Relaxed structures: GaAl5P6

One point defect at a time was put into GaAl5P6: Ga-on-Al antisite (site 3 of 5); P vacancy (site 3 of 6); O interstitial. The perfect cell has 48 atoms. Its lattice was held, and the atoms relaxed.

GaAl5P6 (P1), relaxed in PBEsol:
48
Lattice="-7.8084 -1.9338 -6.3126 2.2283 -7.735 -6.3094 -2.2283 -7.735 6.3094" pbc="T T T"
P -5.58 -9.669 -10.256
Al -6.692 -11.603 -9.466
Al -3.35 -9.669 -9.468
Al -6.692 -7.735 -9.466
P -6.69 -15.47 -7.099
P -6.69 -11.603 -7.099
P -3.349 -9.668 -7.099
P -6.69 -7.735 -7.099
P -0.004 -7.735 -7.1
P -3.349 -5.801 -7.099
P -6.69 -3.868 -7.099
Al -7.806 -13.537 -6.313
Ga -4.462 -11.602 -6.312
Al -7.806 -9.669 -6.313
Al -1.119 -9.669 -6.309
Ga -4.462 -7.735 -6.312
Al -7.806 -5.802 -6.313
Al -1.119 -5.801 -6.309
Ga -4.462 -3.867 -6.312
Al -7.806 -1.934 -6.313
P -4.463 -15.47 -3.947
P -7.808 -13.537 -3.946
P -4.463 -11.602 -3.947
P -7.808 -9.669 -3.946
P -1.116 -9.669 -3.942
P -4.463 -7.735 -3.947
P -7.808 -5.802 -3.946
P -1.116 -5.801 -3.942
P -4.463 -3.867 -3.947
Al -5.578 -13.536 -3.159
Al -8.92 -11.603 -3.156
Al -2.233 -11.603 -3.158
Al -5.578 -9.669 -3.159
Al -8.92 -7.735 -3.156
Al -2.233 -7.735 -3.158
Al -5.578 -5.801 -3.159
Al -2.233 -3.868 -3.158
P -2.232 -11.602 -0.791
P -5.578 -9.668 -0.789
P -2.232 -7.735 -0.791
P -5.578 -5.801 -0.789
P -2.232 -3.867 -0.791
Al -3.347 -9.669 0.001
Ga -6.69 -7.735 -0.003
Al -3.347 -5.801 0.001
P -3.344 -9.669 2.368
P -3.344 -5.801 2.368
Al -4.461 -7.735 3.151

A neutral Ga-on-Al antisite (site 3 of 5) in GaAl5P6 (P1), 48-atom cell, relaxed in PBEsol:
48
Lattice="-7.8084 -1.9338 -6.3126 2.2283 -7.735 -6.3094 -2.2283 -7.735 6.3094" pbc="T T T"
Al -5.579 -9.667 -12.62
P -5.582 -9.666 -10.253
Al -6.693 -11.602 -9.465
Al -3.351 -9.668 -9.468
Ga -6.692 -7.735 -9.464
P -6.69 -15.47 -7.099
P -6.69 -11.604 -7.098
P -3.35 -9.668 -7.099
P -6.691 -7.735 -7.103
P -0.004 -7.735 -7.1
P -3.349 -5.801 -7.097
P -6.69 -3.866 -7.098
Al -7.807 -13.538 -6.31
Ga -4.462 -11.602 -6.312
Al -7.806 -9.67 -6.315
Al -1.119 -9.668 -6.308
Ga -4.464 -7.735 -6.315
Al -7.806 -5.801 -6.315
Al -1.117 -5.801 -6.306
P -4.463 -15.47 -3.947
P -7.81 -13.54 -3.943
P -4.465 -11.603 -3.948
P -7.807 -9.669 -3.948
P -1.117 -9.669 -3.942
P -4.463 -7.734 -3.95
P -7.808 -5.801 -3.948
P -1.112 -5.801 -3.94
P -4.463 -3.867 -3.948
Al -5.58 -13.538 -3.158
Al -8.92 -11.604 -3.156
Al -2.234 -11.603 -3.158
Al -5.577 -9.668 -3.159
Al -8.92 -7.735 -3.157
Al -2.231 -7.734 -3.159
Al -5.578 -5.801 -3.16
Al -2.231 -3.868 -3.158
P -2.233 -11.603 -0.79
P -5.578 -9.668 -0.79
P -2.233 -7.735 -0.792
P -5.578 -5.801 -0.79
P -2.233 -3.867 -0.791
Ga -6.69 -11.602 -0.003
Al -3.347 -9.669 0.001
Ga -6.69 -7.735 -0.003
Al -3.347 -5.801 0
P -3.344 -9.668 2.368
P -3.344 -5.801 2.367
Al -4.461 -7.735 3.152

A neutral P vacancy (site 3 of 6) in GaAl5P6 (P1), 48-atom cell, relaxed in PBEsol:
47
Lattice="-7.8084 -1.9338 -6.3126 2.2283 -7.735 -6.3094 -2.2283 -7.735 6.3094" pbc="T T T"
P -5.583 -9.687 -10.272
Al -3.34 -9.664 -9.472
Al -6.676 -11.608 -9.448
P -6.807 -15.573 -7.061
P -6.642 -11.614 -7.084
P -3.194 -9.624 -7.101
P -6.663 -7.78 -7.121
P -3.353 -5.79 -7.127
P -6.701 -3.911 -7.088
Al -0.863 -9.546 -6.385
Ga -4.384 -11.564 -6.312
Al -7.796 -9.692 -6.306
Al 2.035 -7.891 -6.328
Ga -4.423 -7.747 -6.337
Al -7.791 -5.863 -6.31
Ga -4.465 -3.863 -6.298
P -1.084 -5.83 -4.111
P -7.85 -13.524 -3.958
P -1.069 -9.618 -4.004
P -4.454 -7.733 -3.963
P -4.48 -15.446 -3.914
P -4.453 -11.583 -3.948
P -7.818 -9.674 -3.934
P -7.816 -5.825 -3.934
P -4.455 -3.874 -3.938
Al -5.618 -13.511 -3.179
Al -2.217 -11.539 -3.172
Al -5.579 -9.658 -3.156
Al -2.214 -7.708 -3.189
Al -5.578 -5.81 -3.157
Al 1.104 -5.819 -3.186
Al -2.198 -3.892 -3.209
P -2.242 -11.55 -0.791
P -5.593 -9.658 -0.777
P -2.225 -7.729 -0.798
P -5.601 -5.825 -0.78
P -2.21 -3.906 -0.816
Al -3.287 -13.636 -0.247
Al 0 -11.615 -0.009
Ga -6.753 -7.758 0.02
Al -3.373 -5.823 0.041
Al -3.384 -9.619 0.081
P -3.376 -5.801 2.437
P -3.428 -9.554 2.492
Al -1.154 -9.663 3.169
Al -1.13 -5.816 3.192
Al -4.572 -7.609 3.454

A neutral O interstitial in GaAl5P6 (P1), 48-atom cell, relaxed in PBEsol:
49
Lattice="-7.8084 -1.9338 -6.3126 2.2283 -7.735 -6.3094 -2.2283 -7.735 6.3094" pbc="T T T"
Al -5.579 -9.669 -12.603
P -5.571 -9.671 -10.258
Al -3.331 -9.672 -9.503
P -6.655 -11.625 -7.201
P -6.674 -7.704 -7.24
P -3.329 -9.671 -7.143
P 0.019 -7.734 -7.135
P -3.345 -5.798 -7.139
P -6.709 -15.42 -6.951
P -6.707 -3.914 -6.957
Ga -4.448 -11.595 -6.363
Al -1.094 -9.679 -6.369
Ga -4.476 -7.746 -6.412
Ga -4.444 -3.883 -6.3
O -8.221 -9.614 -5.057
P -4.509 -7.743 -4.059
P -7.803 -13.47 -3.962
P -4.446 -11.601 -3.995
P -1.097 -9.679 -4.015
P -1.107 -5.795 -4.026
P -4.437 -15.463 -3.942
P -7.799 -5.865 -3.944
P -4.439 -3.879 -3.946
P -7.829 -9.669 -3.502
Al -2.275 -7.739 -3.343
Al 1.132 -5.765 -3.265
Al -5.569 -13.523 -3.192
Al -2.205 -11.617 -3.232
Al 1.139 -9.704 -3.236
Al -5.564 -5.816 -3.174
Al -2.196 -3.861 -3.207
Al -5.501 -9.674 -3.114
Al -8.951 -11.664 -2.974
Al -8.951 -7.677 -2.968
P -2.321 -7.743 -1.017
P -2.226 -11.593 -0.86
P -5.566 -9.669 -0.751
P -5.556 -5.804 -0.802
P -2.213 -3.88 -0.84
Al -0.047 -7.731 -0.414
Al -3.334 -13.527 -0.069
Al -3.305 -5.823 -0.053
Al -0.025 -11.527 0.004
Al -3.307 -9.656 -0.038
Ga -6.671 -7.719 0.013
Al -0.014 -3.941 0.017
P -3.292 -9.657 2.339
P -3.289 -5.82 2.328
Al -4.425 -7.734 3.124
